Relaxed structures: NbRu4CuAl4

Films of NbRu4CuAl4 with (010) faces were cut to different thicknesses. Each has the bulk's composition, and bare surfaces. Indices refer to the conventional cell of the ordered crystal (Amm2). The in-plane lattice was held at the bulk's, and all atoms relaxed.

The (010) surface of NbRu4CuAl4 (Amm2), 4.2 Å film, relaxed in r2SCAN:
20
Lattice="21.012 0 0 0 3.0994 0 0 0 15.1021" pbc="T T F"
Ru 8.445 1.55 6.383
Al 2.081 0 6.515
Al 6.319 0 6.498
Nb 10.515 0 6.487
Al 14.76 0 6.478
Cu 4.192 1.55 6.529
Al 18.844 0 6.607
Ru 12.67 1.55 6.551
Ru 20.966 1.55 6.602
Ru 16.772 1.55 6.654
Ru 6.266 1.55 8.448
Al 8.338 0 8.496
Ru 10.46 1.55 8.501
Nb 0.009 0 8.615
Al 4.254 0 8.624
Al 12.587 0 8.587
Al 16.825 0 8.605
Ru 2.164 1.55 8.551
Cu 14.698 1.55 8.573
Ru 18.951 1.55 8.72

The (010) surface of NbRu4CuAl4 (Amm2), 4.2 Å film, relaxed in PBEsol:
20
Lattice="20.9621 0 0 0 3.0897 0 0 0 15.1021" pbc="T T F"
Al 6.324 0 6.439
Al 14.72 0 6.438
Ru 8.447 1.545 6.404
Al 2.064 0 6.458
Nb 10.498 0 6.545
Cu 4.177 1.545 6.542
Al 18.79 0 6.568
Ru 12.642 1.545 6.602
Ru 20.905 1.545 6.554
Ru 16.725 1.545 6.717
Ru 6.243 1.545 8.386
Al 8.309 0 8.534
Ru 2.161 1.545 8.5
Ru 10.424 1.545 8.548
Nb 0.017 0 8.557
Al 12.545 0 8.644
Cu 14.658 1.545 8.56
Al 4.238 0 8.664
Al 16.805 0 8.663
Ru 18.929 1.545 8.698

The (010) surface of NbRu4CuAl4 (Amm2), 6.3 Å film, relaxed in r2SCAN:
30
Lattice="21.012 0 0 0 3.0994 0 0 0 17.2043" pbc="T T F"
Nb 10.561 0 6.389
Al 14.716 0 6.421
Al 2.039 0 6.524
Al 18.803 0 6.516
Ru 8.543 1.55 6.527
Ru 20.961 1.55 6.507
Al 6.407 0 6.552
Cu 4.22 1.55 6.613
Ru 12.653 1.55 6.599
Ru 16.689 1.55 6.59
Al 4.25 0 8.602
Al 8.414 0 8.602
Al 12.596 0 8.602
Al 16.76 0 8.602
Nb 20.939 0 8.602
Ru 2.239 1.55 8.602
Ru 6.269 1.55 8.602
Ru 10.531 1.55 8.602
Cu 14.718 1.55 8.602
Ru 18.798 1.55 8.602
Cu 4.22 1.55 10.592
Ru 12.653 1.55 10.605
Ru 16.689 1.55 10.614
Al 2.039 0 10.68
Al 6.407 0 10.652
Al 18.803 0 10.689
Ru 8.543 1.55 10.677
Ru 20.961 1.55 10.698
Nb 10.561 0 10.815
Al 14.716 0 10.783

The (010) surface of NbRu4CuAl4 (Amm2), 6.3 Å film, relaxed in PBEsol:
30
Lattice="20.9621 0 0 0 3.0897 0 0 0 17.2043" pbc="T T F"
Nb 10.536 0 6.401
Al 14.678 0 6.385
Al 2.028 0 6.527
Al 6.391 0 6.543
Al 18.765 0 6.507
Ru 8.533 1.545 6.536
Ru 20.911 1.545 6.524
Cu 4.212 1.545 6.619
Ru 12.612 1.545 6.603
Ru 16.653 1.545 6.604
Al 4.247 0 8.602
Al 8.397 0 8.602
Al 12.572 0 8.602
Al 16.708 0 8.602
Nb 20.879 0 8.602
Ru 2.239 1.545 8.602
Ru 6.266 1.545 8.602
Ru 10.508 1.545 8.602
Cu 14.672 1.545 8.602
Ru 18.748 1.545 8.602
Cu 4.212 1.545 10.586
Ru 12.612 1.545 10.601
Ru 16.653 1.545 10.601
Al 2.028 0 10.677
Al 6.391 0 10.661
Al 18.765 0 10.698
Ru 8.533 1.545 10.668
Ru 20.911 1.545 10.68
Nb 10.536 0 10.804
Al 14.678 0 10.819

The (010) surface of NbRu4CuAl4 (Amm2), 8.4 Å film, relaxed in r2SCAN:
40
Lattice="21.012 0 0 0 3.0994 0 0 0 19.3064" pbc="T T F"
Nb 10.547 0 6.41
Al 14.706 0 6.439
Al 2.126 0 6.455
Al 6.364 0 6.526
Al 18.76 0 6.535
Cu 4.229 1.55 6.519
Ru 8.511 1.55 6.488
Ru 20.982 1.55 6.481
Ru 12.668 1.55 6.596
Ru 16.652 1.55 6.688
Al 4.243 0 8.496
Nb 20.999 0 8.468
Al 8.385 0 8.578
Al 12.567 0 8.623
Ru 2.236 1.55 8.635
Ru 6.23 1.55 8.592
Ru 10.514 1.55 8.564
Al 16.829 0 8.651
Cu 14.706 1.55 8.672
Ru 18.879 1.55 8.655
Cu 4.2 1.55 10.634
Al 2.061 0 10.684
Al 6.323 0 10.655
Al 18.891 0 10.729
Ru 0.008 1.55 10.743
Ru 8.373 1.55 10.651
Ru 12.742 1.55 10.671
Ru 16.736 1.55 10.715
Nb 10.493 0 10.839
Al 14.749 0 10.81
Ru 6.146 1.55 12.619
Ru 2.162 1.55 12.711
Al 8.254 0 12.771
Al 16.87 0 12.78
Ru 10.476 1.55 12.826
Cu 14.735 1.55 12.788
Ru 19.017 1.55 12.818
Nb 0.041 0 12.896
Al 4.2 0 12.867
Al 12.632 0 12.852

The (010) surface of NbRu4CuAl4 (Amm2), 8.4 Å film, relaxed in PBEsol:
40
Lattice="20.9621 0 0 0 3.0897 0 0 0 19.3064" pbc="T T F"
Al 2.108 0 6.448
Nb 10.525 0 6.436
Al 14.667 0 6.412
Al 6.357 0 6.513
Al 18.719 0 6.525
Cu 4.216 1.545 6.532
Ru 8.501 1.545 6.512
Ru 20.925 1.545 6.486
Ru 12.628 1.545 6.619
Ru 16.616 1.545 6.707
Al 4.234 0 8.509
Nb 20.947 0 8.462
Al 8.372 0 8.59
Al 12.54 0 8.639
Ru 2.23 1.545 8.631
Ru 6.223 1.545 8.586
Ru 10.49 1.545 8.582
Al 16.782 0 8.664
Cu 14.667 1.545 8.665
Ru 18.835 1.545 8.655
Al 6.301 0 10.643
Cu 4.186 1.545 10.642
Al 2.059 0 10.667
Al 18.853 0 10.717
Ru 0.009 1.545 10.725
Ru 8.354 1.545 10.651
Ru 12.711 1.545 10.675
Ru 16.704 1.545 10.72
Nb 10.466 0 10.844
Al 14.716 0 10.797
Ru 6.135 1.545 12.6
Ru 2.147 1.545 12.688
Al 8.238 0 12.781
Al 16.838 0 12.793
Ru 10.444 1.545 12.82
Cu 14.697 1.545 12.775
Ru 18.982 1.545 12.795
Nb 0.044 0 12.87
Al 4.186 0 12.895
Al 12.589 0 12.859
